Relaxed structures: Ti2CN

One point defect at a time was put into Ti2CN: C vacancy; H interstitial. The perfect cell has 32 atoms. Its lattice was held, and the atoms relaxed.

Ti2CN (Pmmn), relaxed in r2SCAN:
{"group": "Pmmn", "origin": 2, "cell": {"a": 3.023, "b": 4.274, "c": 6.064}, "sites": [["C", "2b", 0.25, 0.75, 0.3725], ["N", "2b", 0.25, 0.75, 0.8779], ["Ti", "2a", 0.25, 0.25, 0.3767], ["Ti", "2a", 0.25, 0.25, 0.8703]]}

A neutral C vacancy in Ti2CN (Pmmn), 32-atom cell, relaxed in r2SCAN:
{"group": "Fmm2", "cell": {"a": 8.548, "b": 12.091, "c": 12.127}, "sites": [["C", "4a", 0, 0, 0.9368], ["C", "8c", 0, 0.248, 0.4364], ["C", "16e", 0.2479, 0.1239, 0.5625], ["N", "4a", 0, 0, 0.1912], ["N", "4a", 0, 0, 0.6873], ["N", "8c", 0, 0.2497, 0.6886], ["N", "16e", 0.2478, 0.1236, 0.3121], ["Ti", "8b", 0.25, 0.25, 0.1875], ["Ti", "8b", 0.25, 0.25, 0.4394], ["Ti", "8c", 0, 0.1246, 0.0621], ["Ti", "8c", 0, 0.1252, 0.8147], ["Ti", "8c", 0, 0.1317, 0.3073], ["Ti", "8c", 0, 0.1318, 0.5689], ["Ti", "8d", 0.24, 0, 0.9366], ["Ti", "8d", 0.2495, 0, 0.6836]]}

A neutral C vacancy in Ti2CN (Pmmn), 32-atom cell, relaxed in PBEsol:
{"group": "Fmm2", "cell": {"a": 8.489, "b": 12.006, "c": 12.036}, "sites": [["C", "4a", 0, 0, 0.9369], ["C", "8c", 0, 0.248, 0.4367], ["C", "16e", 0.248, 0.124, 0.5623], ["N", "4a", 0, 0, 0.1909], ["N", "4a", 0, 0, 0.6871], ["N", "8c", 0, 0.2497, 0.6883], ["N", "16e", 0.2478, 0.1236, 0.3123], ["Ti", "8b", 0.25, 0.25, 0.1878], ["Ti", "8b", 0.25, 0.25, 0.4388], ["Ti", "8c", 0, 0.1247, 0.0625], ["Ti", "8c", 0, 0.1251, 0.814], ["Ti", "8c", 0, 0.1315, 0.569], ["Ti", "8c", 0, 0.1317, 0.3069], ["Ti", "8d", 0.2402, 0, 0.9365], ["Ti", "8d", 0.2496, 0, 0.6845]]}

A neutral H interstitial in Ti2CN (Pmmn), 32-atom cell, relaxed in r2SCAN:
33
Lattice="-6.0455 4.2742 0 6.0455 4.2742 0 0 4.2742 -6.0636" pbc="T T T"
Ti 0.006 4.284 -5.284
N -3.012 6.422 -5.322
N 0.013 6.42 -5.334
N 3.032 6.423 -5.331
Ti -3.019 8.557 -5.294
Ti 0.001 8.558 -5.276
Ti 3.034 8.563 -5.275
N 0.008 10.694 -5.321
Ti 1.485 6.396 -3.862
C -1.496 4.292 -3.809
C 1.523 4.285 -3.814
Ti -4.519 6.428 -3.773
Ti -1.498 6.434 -3.787
Ti 4.565 6.425 -3.797
C -1.503 8.566 -3.806
C 1.527 8.56 -3.807
C 0.008 2.15 -2.262
Ti 0.014 4.294 -2.29
Ti 3.034 4.277 -2.299
Ti -2.961 4.363 -2.294
C -3.004 6.436 -2.264
C 0.015 6.424 -2.258
C 3.071 6.407 -2.258
H 2.132 7.045 -2.289
Ti 0.021 8.56 -2.285
Ti -1.478 2.147 -0.774
Ti 1.524 2.162 -0.799
Ti -1.506 6.438 -0.789
N -4.521 4.29 -0.741
N -1.496 4.292 -0.745
N 1.52 4.287 -0.739
N 4.546 4.293 -0.748
Ti 1.47 6.375 -0.695

A neutral H interstitial in Ti2CN (Pmmn), 32-atom cell, relaxed in PBEsol:
33
Lattice="-6.0031 4.2447 0 6.0031 4.2447 0 0 4.2447 -6.018" pbc="T T T"
Ti 0.007 4.252 -5.252
N -2.988 6.377 -5.278
N 0.013 6.374 -5.293
N 3.013 6.376 -5.29
Ti -2.994 8.497 -5.259
N 0.008 10.619 -5.275
Ti 0.004 8.498 -5.244
Ti 3.015 8.502 -5.244
C -1.483 4.262 -3.778
C 1.513 4.253 -3.783
Ti -1.486 6.388 -3.764
Ti 1.479 6.35 -3.837
Ti 4.53 6.381 -3.772
C -1.491 8.507 -3.774
C 1.518 8.499 -3.775
Ti -4.486 6.381 -3.749
Ti 3.012 4.249 -2.274
Ti -2.939 4.33 -2.271
Ti 0.015 4.263 -2.267
H 2.076 7.02 -2.274
Ti 0.019 8.502 -2.263
C 0.008 2.134 -2.247
C -2.981 6.392 -2.249
C 0.019 6.379 -2.244
C 3.04 6.369 -2.243
Ti -1.47 2.134 -0.762
Ti 1.515 2.145 -0.786
Ti -1.492 6.392 -0.774
N -4.487 4.258 -0.739
N -1.483 4.262 -0.741
N 1.512 4.255 -0.736
N 4.515 4.263 -0.745
Ti 1.468 6.332 -0.684
